CdNi5 (P-62m)

CdNi5 was derived from MgNi5 (P-62m) by replacing Mg by Cd.

The geometry is from PBEsol (VASP, 520 eV cutoff) under symmetry constraints. Single-point runs followed with MS-PBEl (VASP). Values from the machine-learned potential MACE-MPA-0 follow a separate relaxation.

Computing times, on virtual CPUs of a shared Intel Xeon server
Method | k-points | One run
PBEsol (VASP) | 10×10×9 | not given
MS-PBEl (VASP) | 10×10×9 | not given
r2SCAN (GPAW) | 10×10×9 | 16 min on 8 CPUs
MACE-MPA-0 | n/a | under 1 s on 1 CPU
PBEsol+DMFT (w2dynamics) | 16×16×16 | not given
One run is the wall time to compute the 6-atom cell from scratch, at fixed geometry with those k-points, plus any analysis of its bands, orbitals and charges, which differs between methods. DMFT's k-points and times are for primitive cells, which can have fewer atoms, and one run covers its bands and all the iterations of its loop.

The anisotropy is the energy with the spins across an axis, as a mean over such directions, less that with them along it. Here that axis is the crystal's main axis of symmetry. It is the spin-orbit part alone, with no dipolar or shape energy, for a perfectly ordered crystal at 0 K, from the magnetic force theorem on a finer k-mesh than the one listed (in the first method, 17×17×16). In tests on 17 metals, PBEsol gave the measured sign for 16, but came within a factor of two for only 10. MS-PBEl is a meta-GGA “made simple”, meant for molecules on metals. Bulk CdNi5 was computed with parallel spins. At its relaxed geometry under PBEsol, the lower of two antiparallel starts ends about 20 meV per magnetic atom higher, and no other order was tried.

data_CdNi5
_symmetry_space_group_name_H-M 'P-62m'
_symmetry_Int_Tables_number 189
_cell_length_a 4.478
_cell_length_b 4.478
_cell_length_c 4.09
_cell_angle_alpha 90
_cell_angle_beta 90
_cell_angle_gamma 120
loop_
_atom_site_label
_atom_site_fract_x
_atom_site_fract_y
_atom_site_fract_z
Cd1 0 0 0
Ni1 0.3333 0.6667 0
Ni2 0 0.3788 0.5

Formation energy (eV/atom): PBEsol gives 0.107, MACE-MPA-0 gives 0.108
Spin moment per atom (μB): PBEsol gives 0.36, MS-PBEl gives 0.43
Volume per atom (Å³): PBEsol gives 11.84, MACE-MPA-0 gives 12.47
Magnetocrystalline anisotropy (positive for an easy axis), in meV/atom: PBEsol gives 0.007

It has no band gap in PBEsol, and the states at the Fermi level are mainly Ni d. Dynamical mean-field theory (PBEsol+DMFT in w2dynamics; U = 8.5 eV and J = 0.93 eV on Ni d) describes the paramagnet at 600 K. Such results depend on U and J. The paramagnet is a Fermi liquid. It has a mass enhancement of 2.3 and no large unscreened d moment.

At 0 K, MACE-MPA-0 finds it unstable, with imaginary vibration in a supercell of 48 atoms (down to 32i cm⁻¹). In PBEsol it is unstable against its elements.